Relaxed structures: RuCo2Ni2Si10

A uniaxial stress strained RuCo2Ni2Si10 along [1-100]. Positive strain is tensile. The atoms and the rest of the lattice relaxed, so that the only stress is the imposed one.

RuCo2Ni2Si10 (R3m), -3% uniaxial strain along [1-100], relaxed in PBEsol (VASP):
{"group": "Cm", "cell": {"a": 6.352, "b": 3.836, "c": 16.067, "beta": 96.67}, "sites": [["Co", "2a", 0.2035, 0, 0.6099], ["Co", "2a", 0.4991, 0.5, 0.9965], ["Ni", "2a", 0.1012, 0.5, 0.8037], ["Ni", "2a", 0.396, 0, 0.1904], ["Ru", "2a", 0.2994, 0.5, 0.3988], ["Si", "2a", 0.0424, 0, 0.1391], ["Si", "2a", 0.0552, 0.5, 0.6557], ["Si", "2a", 0.1476, 0.5, 0.9504], ["Si", "2a", 0.163, 0, 0.4682], ["Si", "2a", 0.2476, 0, 0.7517], ["Si", "2a", 0.2501, 0.5, 0.2444], ["Si", "2a", 0.3504, 0.5, 0.5573], ["Si", "2a", 0.3507, 0, 0.0438], ["Si", "2a", 0.4389, 0, 0.3363], ["Si", "2a", 0.4547, 0.5, 0.8537]]}

RuCo2Ni2Si10 (R3m), -1.5% uniaxial strain along [1-100], relaxed in PBEsol (VASP):
{"group": "Cm", "cell": {"a": 6.45, "b": 3.809, "c": 16.036, "beta": 97.25}, "sites": [["Co", "2a", 0.2033, 0, 0.6099], ["Co", "2a", 0.4991, 0.5, 0.9965], ["Ni", "2a", 0.1013, 0.5, 0.8037], ["Ni", "2a", 0.3965, 0, 0.1904], ["Ru", "2a", 0.2994, 0.5, 0.3988], ["Si", "2a", 0.0447, 0, 0.1397], ["Si", "2a", 0.0532, 0.5, 0.6551], ["Si", "2a", 0.1491, 0.5, 0.9508], ["Si", "2a", 0.1593, 0, 0.4676], ["Si", "2a", 0.249, 0.5, 0.2442], ["Si", "2a", 0.2492, 0, 0.752], ["Si", "2a", 0.3493, 0, 0.0434], ["Si", "2a", 0.3514, 0.5, 0.5576], ["Si", "2a", 0.4423, 0, 0.337], ["Si", "2a", 0.4529, 0.5, 0.8533]]}

RuCo2Ni2Si10 (R3m), +3% uniaxial strain along [1-100], other dimensions held, relaxed in PBEsol (VASP):
{"group": "Cm", "cell": {"a": 6.745, "b": 3.781, "c": 16.011, "beta": 98.07}, "sites": [["Co", "2a", 0.2027, 0, 0.6091], ["Co", "2a", 0.499, 0.5, 0.997], ["Ni", "2a", 0.1009, 0.5, 0.8032], ["Ni", "2a", 0.3977, 0, 0.1911], ["Ru", "2a", 0.2997, 0.5, 0.3987], ["Si", "2a", 0.048, 0.5, 0.6529], ["Si", "2a", 0.0503, 0, 0.1417], ["Si", "2a", 0.1504, 0, 0.465], ["Si", "2a", 0.1531, 0.5, 0.9519], ["Si", "2a", 0.2466, 0.5, 0.2438], ["Si", "2a", 0.2529, 0, 0.7522], ["Si", "2a", 0.3454, 0, 0.0428], ["Si", "2a", 0.3541, 0.5, 0.5578], ["Si", "2a", 0.4481, 0.5, 0.8525], ["Si", "2a", 0.4514, 0, 0.3402]]}
